Relaxed structures: GaSe

In GaSe, a fraction x of the Se atoms was replaced by S. Every composition used one cell of 16 atoms with 8 of these sites, and the atoms and the lattice relaxed.

GaSe (Cmcm), relaxed in rev-vdW-DF2 (VASP):
{"group": "Cmcm", "cell": {"a": 3.79, "b": 6.561, "c": 16.091}, "sites": [["Ga", "8f", 0, 0.3333, 0.1738], ["Se", "8f", 0, 0.3333, 0.6004]]}

Ga4Se3S (Cm), relaxed in rev-vdW-DF2 (VASP):
{"group": "Cm", "cell": {"a": 32.616, "b": 3.744, "c": 6.478, "beta": 101.41}, "sites": [["Ga", "2a", 0.086, 0, 0.415], ["Ga", "2a", 0.0861, 0.5, 0.9245], ["Ga", "2a", 0.1627, 0.5, 0.9964], ["Ga", "2a", 0.1627, 0, 0.495], ["Ga", "2a", 0.3359, 0, 0.0079], ["Ga", "2a", 0.3362, 0.5, 0.4974], ["Ga", "2a", 0.4126, 0, 0.0811], ["Ga", "2a", 0.4128, 0.5, 0.5776], ["S", "2a", 0.0534, 0.5, 0.2202], ["S", "2a", 0.3032, 0.5, 0.137], ["Se", "2a", 0.0487, 0, 0.7161], ["Se", "2a", 0.2001, 0, 0.8665], ["Se", "2a", 0.2004, 0.5, 0.3667], ["Se", "2a", 0.2989, 0, 0.632], ["Se", "2a", 0.4498, 0, 0.7837], ["Se", "2a", 0.4507, 0.5, 0.2828]]}

GaS (Cmcm), relaxed in rev-vdW-DF2 (VASP):
{"group": "Cmcm", "cell": {"a": 3.602, "b": 6.237, "c": 15.53}, "sites": [["Ga", "8f", 0, 0.332, 0.1711], ["S", "8f", 0, 0.3346, 0.6008]]}
